Computed properties of Sc2BGe2 (I4/mmm)

Sc2BGe2 was derived from Sc2BC2 (I4/mmm) by replacing C by Ge.

Method
The geometry is from PBE (VASP, 520 eV cutoff) under symmetry constraints. Values from the machine-learned potential SevenNet-0 follow a separate relaxation.

Computing times, on virtual CPUs of a shared server
Method | k-points | One run
PBE (VASP) | 9×9×9 | 2.5 min on 1 CPU
revTPSS (VASP) | 9×9×9 | 3 min on 1 CPU
SevenNet-0 | n/a | under 1 s on 1 CPU
One run is the wall time to compute the 5-atom cell from scratch, at fixed geometry with those k-points, plus any analysis of its bands, orbitals and charges, which differs between methods.

A machine-learned potential finds that this structure, once disturbed, distorts and gains at least 395 meV per atom. The plasma energy is the unscreened one, from the bands' slopes on the Fermi surface, which was sampled on a fine grid of its own, and not on the k-mesh. It is not the plasmon's energy, which is shifted by transitions between bands. Among metals that have been measured, Drude fits to optical data mostly come within 10% of such values for simple and noble metals. They are up to about 40% lower for transition metals and their compounds, and lower still for strongly correlated ones. The mean over directions is a root mean square, and can be far from the value in any one direction: here the values in the basal plane and along c differ by a factor of up to 1.7. The product ρλ of resistivity and mean free path follows from the Fermi surface alone, which was sampled on a fine grid of its own, and not on the k-mesh. It assumes one mean free path λ for all electrons, and gives neither ρ nor λ by itself. The smaller it is, the less resistivity a thin film's or wire's surfaces add. As a guide to real films it is rough: among metals that have been measured, fits to resistivity against thickness match it for some, and are larger for most, at times tenfold. The mean over directions is a harmonic one, and can be far from the value in any one direction: here the values in the basal plane and along c differ by a factor of up to 2.0.

Structure
The crystal is tetragonal (I4/mmm). Its primitive cell in extended XYZ format, in Å:
5
Lattice="-3.8672 0 0 0 3.8672 0 1.9336 -1.9336 -6.3807" pbc="T T T"
B 0 0 0
Ge 0 0 -1.966
Ge -1.934 1.934 -4.414
Sc 0 0 -4.649
Sc -1.934 1.934 -1.732

Stability
At 0 K, PBE finds it unstable, with imaginary vibration at the zone centre (down to 111i cm⁻¹).

Properties
Method | Formation energy (eV/atom) | Volume per atom (Å³) | Drude plasma energy (mean over directions), in eV | Resistivity times mean free path, ρλ (mean over directions), in 10⁻¹⁶ Ω m²
PBE | −0.094 | 19.08 | 3.79 | 16.0
SevenNet-0 | −0.098 | 21.96 | n/a | n/a

It has no band gap in PBE, and the states at the Fermi level are mainly Sc d.